Trigonal TaNbTe4 from first principles

This crystal was modelled from NbTe2 (P-6m2) by making a 2 + 2 superlattice of Nb and Ta (0001) planes.

Structure relaxed by r2SCAN+D3(BJ) in our DFT code. Also run on that structure: the hybrid HSE06+D3(BJ) (our DFT code) and the hybrid HSEsol (our DFT code). Relaxed separately: rVV10 (our DFT code).

Computing times, on virtual CPUs of a shared Intel Xeon server
Method | k-points | One run
r2SCAN+D3(BJ) (our DFT code) | 11×11×1 | 1.8 min on 2 CPUs
r2SCAN+D3(BJ) (VASP) | 11×11×1 | not given
rVV10 (our DFT code) | 11×11×1 | 4.8 min on 2 CPUs
OFR2 (VASP) | 11×11×1 | not given
r2SCAN+D3(BJ)-ATM (our DFT code) | 11×11×1 | 3.6 min on 1 CPU
HSE06+D3(BJ) (our DFT code) | 10×10×1 | 3.2 min on 8 CPUs
HSEsol (our DFT code) | 10×10×1 | 3.1 min on 8 CPUs
PBEsol+DMFT (w2dynamics) | 10×10×1 | not given
One run is the wall time to compute the 12-atom cell from scratch, at fixed geometry with those k-points, plus any analysis of its bands, orbitals and charges, which differs between methods. DMFT's k-points and times are for primitive cells, which can have fewer atoms, and one run covers its bands and all the iterations of its loop.

HSE06+D3(BJ) tends to make a metal's bands too wide and its moments too large, so a GGA is often nearer to measurement. HSEsol tends to make a metal's bands too wide and its moments too large, so a GGA is often nearer to measurement. HSEsol is HSE06's screened hybrid on PBEsol in place of PBE. The density of states is a broadened average over interpolated bands, and can be 20% or more from the value at the Fermi level itself.

data_TaNbTe4
_symmetry_space_group_name_H-M 'P3m1'
_symmetry_Int_Tables_number 156
_cell_length_a 3.687
_cell_length_b 3.687
_cell_length_c 27.308
_cell_angle_alpha 90
_cell_angle_beta 90
_cell_angle_gamma 120
loop_
_atom_site_label
_atom_site_fract_x
_atom_site_fract_y
_atom_site_fract_z
Ta1 0 0 0.9993
Nb1 0.3333 0.6667 0.5005
Ta2 0 0 0.2488
Nb2 0 0 0.7514
Te1 0 0 0.434
Te2 0 0 0.5669
Te3 0.3333 0.6667 0.0654
Te4 0.3333 0.6667 0.9333
Te5 0.6667 0.3333 0.183
Te6 0.6667 0.3333 0.8174
Te7 0.6667 0.3333 0.3152
Te8 0.6667 0.3333 0.6847

Property | Method and value
Formation energy (eV/atom) | r2SCAN+D3(BJ) gives −0.456, rVV10 gives −0.305
Volume per atom (Å³) | r2SCAN+D3(BJ) gives 26.80, rVV10 gives 27.89
Bulk modulus (GPa) | rVV10 gives 39
Density of states within 0.4 eV of E_F (states/eV per atom) | r2SCAN+D3(BJ) gives 0.72, HSE06+D3(BJ) gives 0.64, rVV10 gives 0.79, HSEsol gives 0.64
Shear modulus (GPa) | rVV10 gives 22

It has no band gap in r2SCAN+D3(BJ), and the states at the Fermi level are mainly Nb d, Ta d and Te p. It has none in HSE06+D3(BJ) or HSEsol either. Dynamical mean-field theory (PBEsol+DMFT in w2dynamics; U = 3 eV and J = 0.48 eV on Nb d; a static U of 2 eV on Te p) describes the paramagnet at 600 K. Such results depend on U and J, and some true Mott insulators stay metals. The paramagnet is a Fermi liquid. It has a mass enhancement of 1.1 and no large unscreened d moment.